Relaxed structures: Sr2Cu4GeAs3

In Sr2Cu4GeAs3, one Sr atom in 6 was replaced by Ca, La or Hf. All runs used one cell of 30 atoms, in which the atoms and the lattice relaxed.

Sr2Cu4GeAs3 (C222), relaxed in r2SCAN:
{"group": "C222", "cell": {"a": 6.011, "b": 6.012, "c": 10.233}, "sites": [["As", "2d", 0, 0, 0.5], ["As", "4k", 0.25, 0.25, 0.8691], ["Cu", "2a", 0, 0, 0], ["Cu", "2b", 0, 0.5, 0], ["Cu", "4k", 0.25, 0.25, 0.6295], ["Ge", "2c", 0, 0.5, 0.5], ["Sr", "4k", 0.25, 0.25, 0.2433]]}

Sr2Cu4GeAs3 (started in C222), relaxed in PBEsol (doubtful: it relaxed to a cell whose proportions differ from the given one's by over 8%):
{"group": "P-4m2", "cell": {"a": 4.21, "c": 10.142}, "sites": [["As", "1d", 0, 0, 0.5], ["As", "2g", 0, 0.5, 0.1305], ["Cu", "1a", 0, 0, 0], ["Cu", "1b", 0.5, 0.5, 0], ["Cu", "2g", 0, 0.5, 0.3692], ["Ge", "1c", 0.5, 0.5, 0.5], ["Sr", "2g", 0, 0.5, 0.7567]]}

Ca substituting for Sr in Sr2Cu4GeAs3 (C222), 1 in 6, relaxed in r2SCAN:
30
Lattice="-4.2279 -4.2309 0 -8.4546 4.2298 0 0 0 -10.2457" pbc="T T T"
Cu -6.341 -2.116 -10.241
Cu -8.47 0.027 -10.227
Cu -4.227 0 -10.242
Cu -10.541 2.099 -10.226
Cu -6.368 2.13 -10.226
Cu -8.439 4.202 -10.227
As -10.569 -0.001 -8.88
As -6.361 0.019 -8.896
As -2.094 -0.019 -8.896
Sr -4.228 -2.113 -7.752
Ca -8.455 2.115 -7.785
Sr -4.227 2.112 -7.752
Cu -10.569 -0.001 -6.47
Cu -6.366 0.019 -6.462
Cu -2.089 -0.02 -6.462
Ge -6.341 -2.116 -5.132
As -8.462 0.013 -5.133
As -4.227 0 -5.134
Ge -10.546 2.11 -5.139
Ge -6.363 2.119 -5.139
As -8.448 4.216 -5.133
Cu -4.223 -2.116 -3.795
Cu -8.455 2.115 -3.781
Cu -4.232 2.115 -3.795
Sr -10.569 -0.001 -2.499
Sr -6.339 -0.004 -2.491
Sr -2.116 0.003 -2.491
As -8.463 -2.11 -1.333
As -4.22 -2.122 -1.333
As -8.455 2.115 -1.349

Ca substituting for Sr in Sr2Cu4GeAs3 (C222), 1 in 6, relaxed in PBEsol (doubtful: it relaxed to a cell whose proportions differ from the given one's by over 8%):
30
Lattice="-4.187 -4.1896 0 -8.3727 4.1883 0 0 0 -10.1662" pbc="T T T"
Cu -6.28 -2.095 -10.16
Cu -8.387 0.021 -10.151
Cu -4.187 0 -10.161
Cu -8.359 4.166 -10.151
Cu -10.444 2.08 -10.15
Cu -6.302 2.108 -10.15
As -10.466 -0.001 -8.816
As -6.297 0.016 -8.832
As -2.076 -0.017 -8.832
Sr -4.187 -2.093 -7.692
Ca -8.373 2.094 -7.729
Sr -4.186 2.092 -7.692
Cu -10.466 -0.001 -6.431
Cu -6.302 0.017 -6.426
Cu -2.071 -0.018 -6.426
Ge -6.28 -2.095 -5.092
As -8.379 0.01 -5.092
As -4.187 0 -5.094
Ge -10.449 2.09 -5.097
Ge -6.297 2.098 -5.097
As -8.367 4.178 -5.092
Cu -4.184 -2.094 -3.749
Cu -8.373 2.094 -3.74
Cu -4.189 2.093 -3.749
Sr -10.466 -0.001 -2.478
Sr -6.279 -0.003 -2.471
Sr -2.094 0.002 -2.471
As -8.38 -2.09 -1.319
As -4.18 -2.101 -1.319
As -8.373 2.094 -1.334

La substituting for Sr in Sr2Cu4GeAs3 (C222), 1 in 6, relaxed in r2SCAN:
30
Lattice="-4.2448 -4.2491 0 -8.4887 4.248 0 0 0 -10.2287" pbc="T T T"
Cu -4.234 -4.235 -10.224
Cu -2.139 -2.134 -10.225
Cu -8.5 -0.015 -10.224
Cu -6.35 2.134 -10.225
As -10.611 -0.001 -8.862
As -6.383 0.014 -8.877
As -2.106 -0.014 -8.877
La -8.489 2.124 -7.759
Sr -4.257 -2.111 -7.733
Sr -4.232 2.11 -7.733
Cu -10.611 -0.001 -6.442
Cu -6.373 0.006 -6.438
Cu -2.116 -0.006 -6.438
Ge -6.367 -2.125 -5.117
As -8.492 0.015 -5.124
As -4.245 0 -5.12
Ge -10.599 2.123 -5.119
Ge -6.379 2.124 -5.119
As -8.485 4.233 -5.124
Cu -4.241 -2.125 -3.797
Cu -8.489 2.124 -3.783
Cu -4.248 2.124 -3.797
Sr -10.611 -0.001 -2.495
Sr -6.365 -0.002 -2.492
Sr -2.124 0.001 -2.492
As -8.488 -2.124 -1.343
As -4.245 -2.126 -1.343
As -8.489 2.124 -1.325
Cu -6.367 -2.125 -0.008
Cu -4.245 0 -0.005

La substituting for Sr in Sr2Cu4GeAs3 (C222), 1 in 6, relaxed in PBEsol (doubtful: it relaxed to a cell whose proportions differ from the given one's by over 8%):
30
Lattice="-4.2043 -4.2078 0 -8.4066 4.2058 0 0 0 -10.1343" pbc="T T T"
Cu -12.599 0.003 -10.127
Cu -8.419 -0.007 -10.127
Cu -10.516 2.091 -10.129
Cu -6.298 2.113 -10.129
As -10.509 -0.002 -8.786
As -6.32 0.012 -8.801
As -2.087 -0.014 -8.801
Sr -4.214 -2.093 -7.664
La -8.407 2.102 -7.678
Sr -4.193 2.092 -7.664
Cu -10.509 -0.002 -6.395
Cu -6.311 0.005 -6.392
Cu -2.097 -0.006 -6.392
Ge -6.306 -2.105 -5.07
As -8.41 0.013 -5.079
As -4.204 -0.001 -5.072
Ge -10.499 2.101 -5.073
Ge -6.315 2.103 -5.073
As -8.404 4.192 -5.079
Cu -4.2 -2.106 -3.749
Cu -8.407 2.102 -3.74
Cu -4.207 2.104 -3.749
Sr -10.509 -0.002 -2.473
Sr -6.303 -0.003 -2.469
Sr -2.104 0.001 -2.469
As -8.408 -2.102 -1.324
As -4.203 -2.107 -1.324
As -8.407 2.102 -1.314
Cu -6.306 -2.105 -0.005
Cu -4.204 -0.001 -0.002

Hf substituting for Sr in Sr2Cu4GeAs3 (C222), 1 in 6, relaxed in r2SCAN:
30
Lattice="-4.2112 -4.2192 0 -8.374 4.1709 0 0 0 -10.3567" pbc="T T T"
Cu -4.175 -4.067 -10.344
Cu -6.301 -2.126 -10.33
Cu -2.264 -2.142 -10.333
Cu -8.426 -0.184 -10.344
Cu -4.195 -0.016 -10.327
Cu -6.126 2.11 -10.333
As -2.019 -0.076 -8.941
As -10.488 -0.04 -8.89
As -6.371 0.044 -8.941
Hf -8.382 2.069 -8.708
Sr -4.209 -2.097 -7.758
Sr -4.181 2.065 -7.758
Cu -1.956 -0.121 -6.539
Cu -10.488 -0.04 -6.5
Cu -6.435 0.089 -6.539
Ge -6.301 -2.126 -5.206
As -4.195 -0.016 -5.201
As -12.564 -0.053 -5.113
As -8.412 -0.028 -5.113
Ge -10.43 2.05 -5.147
Ge -6.334 2.088 -5.147
Cu -4.216 -2.098 -3.835
Cu -4.174 2.066 -3.835
Cu -8.382 2.069 -3.733
Sr -10.488 -0.04 -2.517
Sr -6.295 -0.024 -2.512
Sr -2.095 -0.008 -2.512
As -4.238 -2.079 -1.383
As -4.152 2.047 -1.383
As -8.382 2.069 -1.199

Hf substituting for Sr in Sr2Cu4GeAs3 (C222), 1 in 6, relaxed in PBEsol (doubtful: it relaxed to a cell whose proportions differ from the given one's by over 8%):
30
Lattice="-4.1407 -4.1672 0 -8.233 4.1188 0 0 0 -10.2419" pbc="T T T"
Cu -6.195 -2.1 -10.226
Cu -8.31 -0.002 -10.208
Cu -4.125 -0.016 -10.223
Cu -10.276 1.975 -10.199
Cu -6.207 2.111 -10.199
Cu -8.173 4.089 -10.208
As -1.986 -0.078 -8.862
As -6.263 0.046 -8.862
As -10.311 -0.04 -8.795
Hf -8.241 2.043 -8.041
Sr -4.14 -2.073 -7.73
Sr -4.109 2.041 -7.73
Cu -1.958 -0.086 -6.5
Cu -10.311 -0.04 -6.477
Cu -6.291 0.053 -6.5
Ge -6.195 -2.1 -5.159
As -4.125 -0.016 -5.162
Ge -10.249 2.03 -5.151
Ge -6.233 2.056 -5.151
As -12.355 -0.051 -5.117
As -8.268 -0.03 -5.117
Cu -4.137 -2.067 -3.757
Cu -4.112 2.035 -3.757
Cu -8.241 2.043 -3.74
Sr -10.311 -0.04 -2.528
Sr -6.186 -0.032 -2.489
Sr -2.063 -0.001 -2.489
As -4.122 -2.096 -1.315
As -8.241 2.043 -1.347
As -4.127 2.064 -1.315
